Relaxed structures: Sr2IrAuIn4

One point defect at a time was put into Sr2IrAuIn4: In vacancy (12-fold site); Au-on-Ir antisite; Au vacancy. The perfect cell has 32 atoms. Its lattice was held, and the atoms relaxed.

Sr2IrAuIn4 (Amm2), relaxed in PBEsol:
{"group": "Amm2", "cell": {"a": 7.873, "b": 4.485, "c": 10.952}, "sites": [["Au", "2b", 0.5, 0, 0.1576], ["In", "4c", 0.1896, 0, 0.2883], ["In", "4c", 0.2963, 0, 0.587], ["Ir", "2a", 0, 0, 0.7212], ["Sr", "2a", 0, 0, 0.0005], ["Sr", "2b", 0.5, 0, 0.8738]]}

A neutral In vacancy (12-fold site) in Sr2IrAuIn4 (Amm2), 32-atom cell, relaxed in r2SCAN:
31
Lattice="0 -9.0171 0 7.9373 -4.5085 0 0 0 11.1763" pbc="T T T"
Sr 7.906 -9.017 0.01
Sr 3.959 -9.017 1.366
Sr 3.962 -4.509 1.369
In 6.45 -11.269 2.42
In 1.509 -6.751 2.406
In 6.45 -6.765 2.42
In 1.509 -2.266 2.406
Ir 0.006 -9.017 3.112
Ir 0.014 -4.509 3.139
Au 3.98 -6.753 3.817
Au 3.98 -2.264 3.817
In 2.364 -9.017 4.545
In 5.61 -9.017 4.577
In 2.35 -4.509 4.603
In 5.593 -4.509 4.584
Sr 0.024 -6.798 5.664
Sr 0.024 -2.219 5.664
Sr 3.97 -11.254 6.98
Sr 3.97 -6.78 6.98
In 6.36 -9.017 7.935
In 1.515 -4.509 7.957
In 6.732 -4.509 8.084
Ir 7.838 -11.125 8.776
Ir 7.838 -6.909 8.776
Au 3.924 -9.017 9.43
Au 3.981 -4.509 9.384
In 2.295 -6.805 10.045
In 2.295 -2.213 10.045
In 5.541 -11.306 10.195
In 5.541 -6.728 10.195
Sr 0.061 -9.017 11.174

A neutral In vacancy (12-fold site) in Sr2IrAuIn4 (Amm2), 32-atom cell, relaxed in PBEsol:
31
Lattice="0 -8.9706 0 7.8728 -4.4853 0 0 0 10.9518" pbc="T T T"
Sr 3.934 -8.971 1.361
Sr 3.939 -4.485 1.37
In 6.393 -11.212 2.333
In 1.507 -6.717 2.309
In 6.393 -6.729 2.333
In 1.507 -2.254 2.309
Ir 0.001 0 3.039
Ir 0.016 -4.485 3.066
Au 3.949 -6.718 3.751
Au 3.949 -2.253 3.751
In 2.342 -8.971 4.466
In 5.563 -8.971 4.514
In 2.335 -4.485 4.538
In 5.547 -4.485 4.54
Sr 0.025 -6.759 5.521
Sr 0.025 -2.212 5.521
Sr 3.916 -11.181 6.869
Sr 3.916 -6.76 6.869
In 6.304 -8.971 7.755
In 1.507 -4.485 7.773
In 6.64 -4.485 7.866
Ir 7.786 -11.078 8.589
Ir 7.786 -6.863 8.589
Au 3.956 -4.485 9.201
Au 3.883 -8.971 9.256
In 2.287 -6.753 9.9
In 2.287 -2.218 9.9
In 5.501 -11.245 10.018
In 5.501 -6.697 10.018
Sr 0.065 -8.971 10.907
Sr 7.842 -8.971 10.936

A neutral Au-on-Ir antisite in Sr2IrAuIn4 (Amm2), 32-atom cell, relaxed in r2SCAN:
{"group": "Cmm2", "cell": {"a": 9.017, "b": 15.875, "c": 11.176}, "sites": [["Au", "2a", 0, 0, 0.28], ["Au", "4c", 0.25, 0.25, 0.3417], ["Au", "4e", 0, 0.2497, 0.8412], ["In", "4e", 0, 0.0946, 0.7135], ["In", "4e", 0, 0.1527, 0.4171], ["In", "4e", 0, 0.3529, 0.4129], ["In", "4e", 0, 0.4055, 0.7149], ["In", "8f", 0.2398, 0.4036, 0.2097], ["In", "8f", 0.2493, 0.3519, 0.9106], ["Ir", "2b", 0, 0.5, 0.2819], ["Ir", "4d", 0.2497, 0, 0.7795], ["Sr", "2a", 0, 0, 0.9945], ["Sr", "2b", 0, 0.5, 0.9988], ["Sr", "4c", 0.25, 0.25, 0.6263], ["Sr", "4d", 0.249, 0.5, 0.5033], ["Sr", "4e", 0, 0.2462, 0.1236]]}

A neutral Au-on-Ir antisite in Sr2IrAuIn4 (Amm2), 32-atom cell, relaxed in PBEsol:
{"group": "Cmm2", "cell": {"a": 8.971, "b": 15.746, "c": 10.952}, "sites": [["Au", "2a", 0, 0, 0.2791], ["Au", "4c", 0.25, 0.25, 0.3427], ["Au", "4e", 0, 0.2496, 0.8424], ["In", "4e", 0, 0.095, 0.7101], ["In", "4e", 0, 0.1522, 0.4201], ["In", "4e", 0, 0.3526, 0.4159], ["In", "4e", 0, 0.405, 0.7118], ["In", "8f", 0.2398, 0.4031, 0.2067], ["In", "8f", 0.2491, 0.3518, 0.9136], ["Ir", "2b", 0, 0.5, 0.2814], ["Ir", "4d", 0.2497, 0, 0.7786], ["Sr", "2a", 0, 0, 0.9916], ["Sr", "2b", 0, 0.5, 0.9966], ["Sr", "4c", 0.25, 0.25, 0.6286], ["Sr", "4d", 0.2484, 0.5, 0.5009], ["Sr", "4e", 0, 0.2458, 0.1262]]}

A neutral Au vacancy in Sr2IrAuIn4 (Amm2), 32-atom cell, relaxed in r2SCAN:
{"group": "Cmm2", "cell": {"a": 9.017, "b": 15.875, "c": 11.176}, "sites": [["Au", "2a", 0, 0, 0.8368], ["Au", "4d", 0.2494, 0.5, 0.3402], ["In", "4e", 0, 0.1014, 0.4116], ["In", "4e", 0, 0.1556, 0.7156], ["In", "4e", 0, 0.3452, 0.7244], ["In", "4e", 0, 0.3983, 0.4061], ["In", "8f", 0.2474, 0.3993, 0.9079], ["In", "8f", 0.2489, 0.3445, 0.2152], ["Ir", "4c", 0.25, 0.25, 0.7811], ["Ir", "4e", 0, 0.2488, 0.281], ["Sr", "2a", 0, 0, 0.1224], ["Sr", "2b", 0, 0.5, 0.108], ["Sr", "4c", 0.25, 0.25, 0.5038], ["Sr", "4d", 0.2452, 0.5, 0.624], ["Sr", "4e", 0, 0.2482, 0.0037]]}

A neutral Au vacancy in Sr2IrAuIn4 (Amm2), 32-atom cell, relaxed in PBEsol:
{"group": "Cmm2", "cell": {"a": 8.971, "b": 15.746, "c": 10.952}, "sites": [["Au", "2a", 0, 0, 0.8382], ["Au", "4d", 0.249, 0.5, 0.3416], ["In", "4e", 0, 0.1012, 0.4149], ["In", "4e", 0, 0.155, 0.7119], ["In", "4e", 0, 0.3456, 0.7205], ["In", "4e", 0, 0.3982, 0.4097], ["In", "8f", 0.2466, 0.3995, 0.9111], ["In", "8f", 0.2486, 0.3451, 0.2119], ["Ir", "4c", 0.25, 0.25, 0.7804], ["Ir", "4e", 0, 0.2486, 0.2802], ["Sr", "2a", 0, 0, 0.125], ["Sr", "2b", 0, 0.5, 0.1106], ["Sr", "4c", 0.25, 0.25, 0.5012], ["Sr", "4d", 0.2447, 0.5, 0.627], ["Sr", "4e", 0, 0.2478, 0.0011]]}
